Tetragonal MnCo5Pd2 from first principles

MnCo5Pd2 was modelled from Fe3Pt (Pm-3m) by replacing Fe by Co, then replacing 16.7% of the Co by Mn in an ordered pattern, then replacing Pt by Pd.

Method
r2SCAN: meta-GGA DFT (our DFT code), gave the structure
HSE06: hybrid DFT (our DFT code), relaxed for itself
PBEsol: plane-wave DFT (our DFT code), relaxed for itself

Computing times, on virtual CPUs of a shared AMD EPYC server
Method | k-points | One run
r2SCAN (our DFT code) | 9×9×9 | 2.7 min on 1 CPU
PBEsol (our DFT code) | 9×9×9 | 71 s on 1 CPU
r2SCAN+rVV10 (our DFT code) | 9×9×9 | 1.9 min on 1 CPU
MS-B86bl (VASP) | 9×9×9 | not given
HSE06 (our DFT code) | 7×7×7 | 78 s on 12 CPUs
PBEsol+DMFT (w2dynamics) | 10×10×10 | not given
One run is the wall time to compute the 8-atom cell from scratch, at fixed geometry with those k-points, plus any analysis of its bands, orbitals and charges, which differs between methods. DMFT's k-points and times are for primitive cells, which can have fewer atoms, and one run covers its bands and all the iterations of its loop.

r2SCAN tends to overstate a metal's moments. The formation energy's elemental references include antiferromagnetic fcc Mn. HSE06 tends to make a metal's bands too wide and its moments too large, so a GGA is often nearer to measurement. The density of states is a broadened average over interpolated bands, and can be 20% or more from the value at the Fermi level itself. Bulk MnCo5Pd2 was computed with parallel spins. At its relaxed geometry under PBEsol, the lower of two antiparallel starts ends about 80 meV per magnetic atom higher, and no other order was tried. That test may not hold for r2SCAN, which finds much larger moments.

Structure
The crystal is tetragonal (I4/mmm). Its primitive cell in POSCAR format:
MnCo5Pd2
1.0
3.6899 0 3.6755
0 3.6755 3.6755
0 -3.6755 3.6755
Mn Co Pd
1 5 2
Direct
0 0.5 0
0 0 0.5
0.5 0 0
0.5 0.5 0.5
0.5 0 0.5
0.5 0.5 0
0 0 0
0 0.5 0.5

Stability
At 0 K, r2SCAN finds no imaginary vibration at the zone centre, though the machine-learned potential MACE-MPA-0 finds it unstable, with imaginary vibration at the zone centre (down to 30i cm⁻¹).

Properties
Property | r2SCAN | HSE06 | PBEsol
Formation energy (eV/atom) | −0.040 | −0.332 | 0.084
Spin moment per atom (μB) | 1.76 | 1.84 | 1.55
Volume per atom (Å³) | 12.46 | 13.26 | 11.85
Bulk modulus (GPa) | n/a | n/a | 201
Density of states at E_F (states/eV per atom) | 0.53 | 0.26 | 1.11
Shear modulus (GPa) | n/a | n/a | 100

It has no band gap in r2SCAN, and the states at the Fermi level are mainly Co d. It has none in HSE06 either. Dynamical mean-field theory (PBEsol+DMFT in w2dynamics; U = 7.3 eV and J = 0.88 eV on Co d; U = 6 eV and J = 0.76 eV on Mn d; U = 5.1 eV and J = 0.7 eV on Pd d) describes the paramagnet at 600 K. Such results depend on U and J. The paramagnet is a metal whose carriers scatter off the localised d electrons of Mn, so no mass enhancement is given. It has unscreened d moments of up to 3.7 μB.